Relaxed structures: FeRhGe

Shear strain was applied to FeRhGe between [11-20] and [1-100]. The strain is the decrease of the right angle between them, in hundredths of a radian. Indices refer to the conventional cell of the ordered crystal (P-62m). Only the atoms relaxed in the strained cells.

FeRhGe (P-62m), spin-polarized, unstable to distortion according to a learned potential, relaxed in PBEsol (GPAW):
{"group": "P-62m", "cell": {"a": 6.441, "c": 3.46}, "sites": [["Fe", "3g", 0, 0.5984, 0.5], ["Ge", "1b", 0, 0, 0.5], ["Ge", "2c", "1/3", "2/3", 0], ["Rh", "3f", 0, 0.2655, 0]]}

FeRhGe (P-62m), +2.25% shear strain between [11-20] and [1-100], spin-polarized, relaxed in PBEsol (GPAW):
{"group": "Pm", "cell": {"a": 6.378, "b": 3.46, "c": 6.441, "beta": 119.03}, "sites": [["Fe", "1b", 0.4004, 0.5, 0.4007], ["Fe", "1b", 0.5976, 0.5, 0.0001], ["Fe", "1b", 0.9998, 0.5, 0.5982], ["Ge", "1a", 0.3324, 0, 0.6654], ["Ge", "1a", 0.6656, 0, 0.3336], ["Ge", "1b", 0.9987, 0.5, 0.9993], ["Rh", "1a", 0.0025, 0, 0.2668], ["Rh", "1a", 0.267, 0, 0.0012], ["Rh", "1a", 0.736, 0, 0.7346]]}

FeRhGe (P-62m), +4.5% shear strain between [11-20] and [1-100], spin-polarized, relaxed in PBEsol (GPAW):
{"group": "Pm", "cell": {"a": 6.316, "b": 3.46, "c": 6.443, "beta": 118.05}, "sites": [["Fe", "1b", 0.3989, 0.5, 0.3999], ["Fe", "1b", 0.5973, 0.5, 0.0009], ["Fe", "1b", 0.9995, 0.5, 0.5976], ["Ge", "1a", 0.3315, 0, 0.6641], ["Ge", "1a", 0.6643, 0, 0.334], ["Ge", "1b", 0.9976, 0.5, 0.9987], ["Rh", "1a", 0.0049, 0, 0.2681], ["Rh", "1a", 0.2685, 0, 0.002], ["Rh", "1a", 0.7375, 0, 0.7347]]}

FeRhGe (P-62m), +6.75% shear strain between [11-20] and [1-100], spin-polarized, relaxed in PBEsol (GPAW):
{"group": "Pm", "cell": {"a": 6.254, "b": 3.46, "c": 6.445, "beta": 117.07}, "sites": [["Fe", "1b", 0.3971, 0.5, 0.399], ["Fe", "1b", 0.5974, 0.5, 0.0025], ["Fe", "1b", 0.9994, 0.5, 0.5968], ["Ge", "1a", 0.3308, 0, 0.6627], ["Ge", "1a", 0.6628, 0, 0.3343], ["Ge", "1b", 0.9964, 0.5, 0.998], ["Rh", "1a", 0.0072, 0, 0.2694], ["Rh", "1a", 0.2698, 0, 0.0025], ["Rh", "1a", 0.7391, 0, 0.7347]]}
